Relaxed structures: Ti6In2O

The crystal structure of Ti6In2O was changed from P-3m1 to Fm-3m or C2/m. The composition was held, and the atoms and the lattice relaxed within each structure's symmetry.

Ti6In2O (P-3m1), started as P-3m1, relaxed in PBEsol (Quantum ESPRESSO):
{"group": "P-3m1", "cell": {"a": 5.869, "c": 4.744}, "sites": [["In", "2d", "1/3", "2/3", 0.2404], ["O", "1a", 0, 0, 0], ["Ti", "6i", 0.1648, 0.3295, 0.7379]]}

Ti6In2O (Fm-3m), relaxed in PBEsol (Quantum ESPRESSO):
{"group": "Fm-3m", "cell": {"a": 8.258}, "sites": [["In", "8c", 0.25, 0.25, 0.25], ["O", "4a", 0, 0, 0], ["Ti", "24e", 0, 0, 0.2586]]}
